Relaxed structures: In2GaAl5N8

Biaxial strain was applied to In2GaAl5N8 in the (0001) plane. Positive strain is tensile. Indices refer to the conventional cell of the ordered crystal (P3m1). The atoms and the rest of the lattice relaxed, so that the only stress is the imposed one.

In2GaAl5N8 (P3m1), -1.6% biaxial strain in the (0001) plane, relaxed in PBE (VASP):
{"group": "P3m1", "cell": {"a": 3.19, "c": 21.37}, "sites": [["Al", "1a", 0, 0, 0.1223], ["Al", "1a", 0, 0, 0.8886], ["Al", "1c", "2/3", "1/3", 0.0055], ["Al", "1c", "2/3", "1/3", 0.2389], ["Al", "1c", "2/3", "1/3", 0.5021], ["Ga", "1a", 0, 0, 0.6226], ["In", "1a", 0, 0, 0.3718], ["In", "1c", "2/3", "1/3", 0.7582], ["N", "1a", 0, 0, 0.211], ["N", "1a", 0, 0, 0.475], ["N", "1a", 0, 0, 0.7133], ["N", "1a", 0, 0, 0.9774], ["N", "1c", "2/3", "1/3", 0.0942], ["N", "1c", "2/3", "1/3", 0.3267], ["N", "1c", "2/3", "1/3", 0.591], ["N", "1c", "2/3", "1/3", 0.8614]]}

In2GaAl5N8 (P3m1), -0.8% biaxial strain in the (0001) plane, relaxed in PBE (VASP):
{"group": "P3m1", "cell": {"a": 3.216, "c": 21.281}, "sites": [["Al", "1a", 0, 0, 0.1221], ["Al", "1a", 0, 0, 0.8884], ["Al", "1c", "2/3", "1/3", 0.0053], ["Al", "1c", "2/3", "1/3", 0.2387], ["Al", "1c", "2/3", "1/3", 0.5019], ["Ga", "1a", 0, 0, 0.6223], ["In", "1a", 0, 0, 0.3713], ["In", "1c", "2/3", "1/3", 0.7578], ["N", "1a", 0, 0, 0.2113], ["N", "1a", 0, 0, 0.4752], ["N", "1a", 0, 0, 0.7136], ["N", "1a", 0, 0, 0.9777], ["N", "1c", "2/3", "1/3", 0.0945], ["N", "1c", "2/3", "1/3", 0.327], ["N", "1c", "2/3", "1/3", 0.5913], ["N", "1c", "2/3", "1/3", 0.8616]]}

In2GaAl5N8 (P3m1), +0.8% biaxial strain in the (0001) plane, relaxed in PBE (VASP):
{"group": "P3m1", "cell": {"a": 3.267, "c": 21.1}, "sites": [["Al", "1a", 0, 0, 0.1217], ["Al", "1a", 0, 0, 0.8881], ["Al", "1c", "2/3", "1/3", 0.0049], ["Al", "1c", "2/3", "1/3", 0.2383], ["Al", "1c", "2/3", "1/3", 0.5015], ["Ga", "1a", 0, 0, 0.6219], ["In", "1a", 0, 0, 0.3704], ["In", "1c", "2/3", "1/3", 0.7569], ["N", "1a", 0, 0, 0.2117], ["N", "1a", 0, 0, 0.4755], ["N", "1a", 0, 0, 0.7144], ["N", "1a", 0, 0, 0.9783], ["N", "1c", "2/3", "1/3", 0.0949], ["N", "1c", "2/3", "1/3", 0.3276], ["N", "1c", "2/3", "1/3", 0.5918], ["N", "1c", "2/3", "1/3", 0.8621]]}

In2GaAl5N8 (P3m1), +1.6% biaxial strain in the (0001) plane, relaxed in PBE (VASP):
{"group": "P3m1", "cell": {"a": 3.293, "c": 21.006}, "sites": [["Al", "1a", 0, 0, 0.1215], ["Al", "1a", 0, 0, 0.888], ["Al", "1c", "2/3", "1/3", 0.0047], ["Al", "1c", "2/3", "1/3", 0.238], ["Al", "1c", "2/3", "1/3", 0.5013], ["Ga", "1a", 0, 0, 0.6217], ["In", "1a", 0, 0, 0.3699], ["In", "1c", "2/3", "1/3", 0.7565], ["N", "1a", 0, 0, 0.2119], ["N", "1a", 0, 0, 0.4756], ["N", "1a", 0, 0, 0.7148], ["N", "1a", 0, 0, 0.9785], ["N", "1c", "2/3", "1/3", 0.0952], ["N", "1c", "2/3", "1/3", 0.3279], ["N", "1c", "2/3", "1/3", 0.5921], ["N", "1c", "2/3", "1/3", 0.8623]]}

In2GaAl5N8 (P3m1), +1.6% biaxial strain in the (0001) plane, other dimensions held, relaxed in PBE (VASP):
{"group": "P3m1", "cell": {"a": 3.293, "c": 21.193}, "sites": [["Al", "1a", 0, 0, 0.1217], ["Al", "1a", 0, 0, 0.8881], ["Al", "1c", "2/3", "1/3", 0.0049], ["Al", "1c", "2/3", "1/3", 0.2383], ["Al", "1c", "2/3", "1/3", 0.5015], ["Ga", "1a", 0, 0, 0.6219], ["In", "1a", 0, 0, 0.3701], ["In", "1c", "2/3", "1/3", 0.7566], ["N", "1a", 0, 0, 0.2118], ["N", "1a", 0, 0, 0.4755], ["N", "1a", 0, 0, 0.7146], ["N", "1a", 0, 0, 0.9783], ["N", "1c", "2/3", "1/3", 0.095], ["N", "1c", "2/3", "1/3", 0.3278], ["N", "1c", "2/3", "1/3", 0.5919], ["N", "1c", "2/3", "1/3", 0.8621]]}
